Orthorhombic CoRhO3 from first principles

The starting structure is that of InMnO3 (P63/mmc), with Mn replaced by Co, and In replaced by Rh.

Method
VASP relaxed the atoms and the lattice in PBE+U, with PBE PAW potentials (O, Co, Rh_pv), a 520 eV cutoff, Gaussian smearing of 0.05 eV, U = 3.32 eV on Co d and 7×4×2 k-points along the computed cell's own vectors. r2SCAN was run once at that geometry, with no U, from the same starting spins. The spins are collinear and spin–orbit coupling is left out, so no moment has an orbital part. An atom's moment is the part within a sphere round it, so the atoms' moments needn't add up to the cell's. In a test, such moments on V to Ni lay typically 0.2 to 0.4 μB from measured ordered moments. In a test, a search of spin orders like the one below ended with antiparallel spins for three in four known antiferromagnets, and with parallel ones for seven in eight ferromagnets.

Computing times, on virtual CPUs of a shared server
Method | k-points | Work | Runs | Total CPU time
PBE+U (VASP) | 7×4×2 | 1 cell of 20 atoms, relaxed | 32 | 11 h
r2SCAN (VASP) | 7×4×2 | 1 cell of 20 atoms, fixed geometry | 1 | 4.2 h
A total includes any relaxation, mostly from another method's geometry, and further runs for band edges, spin states, other properties or references, whose cells and meshes can differ.

The relaxed crystal lies within 0.1 Å of the higher symmetry P63/mmc. In a test of crystals so near a higher symmetry, about one in twenty had stopped over 1 meV per atom short of its minimum. In a metal, r2SCAN tends to overstate moments. The PBE+U formation energy is against the pure elements, each relaxed by the same method but with no U on Co. It includes the fitted corrections of Wang et al. (2021) that the Materials Project uses: −0.687 eV for each O and −1.638 eV for each Co. In a test on known compounds, such values lay typically 0.05 eV per atom from measured enthalpies, and over 0.18 in one case of ten. It doesn't show whether the crystal is stable against other compounds.

Results
Net spin moment of the 20-atom cell: PBE+U gives 0.00 μB, r2SCAN gives 0.00 μB
Formation energy: PBE+U gives −1.185 eV/atom
Volume: PBE+U gives 10.98 Å³ per atom

In PBE+U the state given has antiparallel spins that cancel, and no gap or one of under 0.1 eV. Its spins started with sizes of 0.6 μB on Co. The cell was doubled to hold this order. The crystal was first relaxed from a start with parallel spins, and two other patterns of signs were then tried at that geometry. The lower lay 138 meV per atom of Co below the first state, so it was relaxed in its turn and is the one given. The first had parallel spins, with a net moment of 12.64 μB for this cell. An order that wasn't tried may lie lower. The relaxation kept the symmetry of the atoms and their starting spins. Any distortions of under 0.02 Å were then averaged out. The crystal started in the space group P63/mmc and ended in Cmcm. That change may belong to this one state at 0 K, and need not be seen in a sample.

Structure
The crystal is orthorhombic (Cmcm). Its 20-atom cell in extended XYZ format, in Å:
20
Lattice="3.2238 0 0 0 5.4837 0 0 0 12.4198" pbc="T T T"
O 1.612 0.906 5.286
O 0 1.835 7.134
O 0 1.835 11.496
O 1.612 0.906 0.924
O 0 0.031 3.105
O 0 5.452 9.315
O 0 3.648 5.286
O 1.612 4.577 7.134
O 1.612 4.577 11.496
O 0 3.648 0.924
O 1.612 2.773 3.105
O 1.612 2.71 9.315
Co 1.612 0.895 3.105
Co 0 1.847 9.315
Co 0 3.637 3.105
Co 1.612 4.589 9.315
Rh 0 0 6.21
Rh 0 0 0
Rh 1.612 2.742 6.21
Rh 1.612 2.742 0

Spin moments in μB, in the same order of atoms:
PBE+U: 0.01 −0.01 −0.01 0.01 0.23 0.23 −0.01 0.01 0.01 −0.01 −0.23 −0.23 2.74 −2.74 −2.74 2.74 −0.01 −0.01 0.01 0.01
r2SCAN: 0.03 −0.03 −0.03 0.03 0.24 0.24 −0.03 0.03 0.03 −0.03 −0.24 −0.24 2.68 −2.68 −2.68 2.68 −0.01 −0.01 0.01 0.01